Relaxed structures: LaPbO2Cl

In LaPbO2Cl, one La atom in 6 was replaced by Zr or Ba. All runs used one cell of 30 atoms, in which the atoms and the lattice relaxed.

LaPbO2Cl (P21/m), relaxed in r2SCAN:
{"group": "P2_1/m", "cell": {"a": 6.97, "b": 4.098, "c": 8.364, "beta": 108.01}, "sites": [["Cl", "2e", 0.4415, 0.25, 0.8041], ["La", "2e", 0.1672, 0.75, 0.9084], ["O", "2e", 0.0025, 0.25, 0.3804], ["O", "2e", 0.0072, 0.75, 0.1229], ["Pb", "2e", 0.1815, 0.75, 0.4316]]}

Zr substituting for La in LaPbO2Cl (P21/m), 1 in 6, relaxed in r2SCAN:
30
Lattice="6.7695 -4.0624 -0.0651 -4.2643 0.0032 -8.0603 6.7624 8.1125 -0.066" pbc="T T T"
La 1.133 1.001 -7.414
La 7.892 5.073 -7.433
La 1.198 5.084 -7.295
O 2.345 7.132 -7.331
O 2.251 -1.037 -7.239
O 2.287 3.039 -7.194
Cl -1.275 -1.012 -6.807
Cl 5.783 -1.02 -6.564
Cl 5.806 3.037 -6.544
O 1.495 0.925 -5.077
O 8.279 5.154 -5.122
O 1.64 5.082 -5.011
Pb 2.68 -1.003 -4.575
Pb 2.66 2.991 -4.612
Pb 9.477 3.078 -4.612
Pb -0.196 0.971 -3.492
Pb 6.613 1.022 -3.517
Pb 6.594 5.099 -3.548
O 0.91 2.989 -3.065
O 7.731 3.095 -3.097
O 0.975 -1.018 -2.851
Cl 10.202 5.268 -1.655
Cl 3.397 0.827 -1.599
Cl 3.558 5.036 -1.55
O 7.049 1.014 -1.083
O 0.317 0.861 -0.985
O 7.133 5.227 -0.995
La 8.168 -1.054 -0.851
Zr 7.941 7.11 -0.859
La 8.195 3.067 -0.828

Zr substituting for La in LaPbO2Cl (P21/m), 1 in 6, relaxed in PBEsol:
30
Lattice="6.6612 -4.0313 -0.0617 -4.2017 -0.0006 -8.0012 6.6643 8.0673 -0.0624" pbc="T T T"
La 1.103 0.997 -7.356
La 7.764 5.047 -7.374
O 2.22 -1.031 -7.178
La 1.171 5.056 -7.242
O 2.328 7.088 -7.246
O 2.255 3.023 -7.14
Cl -1.24 -1.008 -6.745
Cl 5.689 -1 -6.519
Cl 5.714 3.027 -6.493
O 8.166 5.109 -5.089
O 1.475 0.926 -5.048
O 1.624 5.06 -4.982
Pb 2.659 -0.999 -4.554
Pb 2.639 2.97 -4.589
Pb 9.359 3.072 -4.59
Pb -0.219 0.962 -3.46
Pb 6.49 1.028 -3.49
Pb 6.473 5.074 -3.509
O 7.606 3.082 -3.066
O 0.885 2.974 -3.038
O 0.953 -1.013 -2.831
Cl 3.332 0.791 -1.579
Cl 10.032 5.267 -1.631
Cl 3.507 5.011 -1.545
O 6.935 1.014 -1.06
O 0.301 0.857 -0.972
O 7.013 5.197 -0.983
La 8.047 -1.041 -0.846
La 8.077 3.053 -0.82
Zr 7.843 7.069 -0.844

Ba substituting for La in LaPbO2Cl (P21/m), 1 in 6, spin-polarized, relaxed in r2SCAN:
30
Lattice="7.0149 -4.1418 0.0465 -4.5482 0.0001 -7.9916 7.0159 8.2853 0.0459" pbc="T T T"
La 1.044 5.182 -7.255
La 1.065 1.076 -7.215
La 8.08 5.136 -7.196
O 2.189 3.1 -6.971
O 2.233 -1.02 -6.89
O 9.103 3.102 -6.851
Cl 5.842 3.106 -6.398
Cl -0.957 -1.036 -6.266
Cl 5.863 -1.03 -6.332
O 1.54 5.141 -4.954
O 1.587 1.054 -4.893
O 8.604 5.195 -4.841
Pb 2.496 -1.028 -4.611
Pb 2.691 3.148 -4.541
Pb 9.672 3.056 -4.526
Pb 6.813 1.014 -3.394
Pb -0.198 1.085 -3.338
Pb 6.816 5.152 -3.31
O 0.838 -1.018 -3.149
O 0.949 3.131 -3.021
O 7.918 3.066 -3.022
Cl 3.575 5.172 -1.551
Cl 3.691 1.217 -1.535
Cl 10.701 5.006 -1.529
O 7.202 -2.981 -0.955
O 7.198 5.071 -0.999
O 7.262 1.022 -0.909
Ba 1.605 -1.039 -0.655
La 8.424 -1.016 -0.674
La 8.394 3.092 -0.708

Ba substituting for La in LaPbO2Cl (P21/m), 1 in 6, spin-polarized, relaxed in PBEsol:
30
Lattice="6.8904 -4.1229 0.0462 -4.4667 0.0015 -7.9292 6.887 8.2401 0.0459" pbc="T T T"
La 1.01 5.155 -7.201
La 1.035 1.057 -7.141
La 7.924 5.118 -7.127
O 2.185 -1.016 -6.865
O 2.156 3.087 -6.921
O 8.949 3.079 -6.812
Cl 5.759 -1.025 -6.288
Cl 5.731 3.08 -6.339
Cl -0.962 -1.032 -6.198
O 1.564 1.06 -4.852
O 1.509 5.118 -4.915
O 8.451 5.15 -4.806
Pb 2.554 -1.023 -4.558
Pb 9.505 3.045 -4.503
Pb 2.65 3.126 -4.513
Pb 6.652 1.007 -3.353
Pb -0.205 1.054 -3.313
Pb 6.69 5.144 -3.288
O 0.82 -1.021 -3.126
O 0.902 3.113 -2.998
O 7.752 3.055 -2.997
Cl 3.629 1.222 -1.522
Cl 10.513 4.963 -1.514
Cl 3.51 5.149 -1.549
O 7.064 5.046 -0.984
O 7.078 -2.98 -0.942
O 7.125 1.02 -0.902
Ba 1.583 -1.033 -0.662
La 8.276 -1.012 -0.668
La 8.251 3.071 -0.699
